Computed properties of Sn2Pb3CGe4 (R3m)

Sn2Pb3CGe4 was derived from Sn2Si3CGe4 (R3m; itself made from SiGe by substitution) by replacing Si by Pb.

VASP relaxed the cell in PBEsol, with PBE PAW potentials (C, Ge_d, Sn_d, Pb_d), a 520 eV cutoff, Gaussian smearing of 0.1 eV. A copy was also relaxed with the machine-learned potential PET-MAD-S 1.6.

Computing times, on virtual CPUs of a shared server
Method | k-points | One run
PBEsol (VASP) | 8×8×8 | 2.8 min on 8 CPUs
r2SCAN (VASP) | 8×8×8 | 6.5 min on 16 CPUs
PET-MAD-S 1.6 | n/a | under 1 s on 1 CPU
One run is the wall time to compute the 10-atom cell from scratch, at fixed geometry with those k-points, plus any analysis of its bands, orbitals and charges, which differs between methods.

The density of states is a broadened average over interpolated bands, and can be 20% or more from the value at the Fermi level itself. The formation energy's elemental references include diamond-cubic C.

Method | Formation energy (eV/atom) | Volume per atom (Å³) | Bulk modulus (GPa) | Density of states at E_F (states/eV per atom)
PBEsol | 0.488 | 27.70 | n/a | 0.18
PET-MAD-S 1.6 | 0.445 | 28.19 | 53 | n/a

It has no band gap in PBEsol.

At 0 K, PET-MAD-S 1.6 finds no imaginary vibration in a supercell of 40 atoms. In PBEsol it is unstable against its elements.

The crystal is trigonal, R3m (No. 160, hexagonal axes), with a = 4.258 Å, c = 52.931 Å. Its sites are C 3a (0, 0, 0.2472); Pb 3a (0, 0, 0.9974), 3a (0, 0, 0.5918), 3a (0, 0, 0.4022); Ge 3a (0, 0, 0.6440), 3a (0, 0, 0.8545), 3a (0, 0, 0.4536), 3a (0, 0, 0.0487); Sn 3a (0, 0, 0.2060), 3a (0, 0, 0.8047).